Relaxed structures: HfN

One point defect at a time was put into HfN: N vacancy; N interstitial; C interstitial. The perfect cell has 32 atoms. Its lattice was held, and the atoms relaxed.

A neutral C interstitial in HfN (Fm-3m), 32-atom cell, relaxed in PBEsol (VASP):
{"group": "R3m", "cell": {"a": 12.7, "c": 7.777}, "sites": [["C", "3a", 0, 0, 0.74], ["Hf", "3a", 0, 0, 0.2159], ["Hf", "9b", 0.0902, 0.1803, 0.903], ["Hf", "9b", 0.1643, 0.0822, 0.5686], ["Hf", "9b", 0.1668, 0.3337, 0.5729], ["Hf", "18c", 0.0033, 0.2526, 0.2435], ["N", "3a", 0, 0, 0.9257], ["N", "9b", 0.0814, 0.1628, 0.4007], ["N", "9b", 0.1679, 0.3359, 0.0727], ["N", "9b", 0.184, 0.092, 0.0849], ["N", "18c", 0.0002, 0.2511, 0.7404]]}
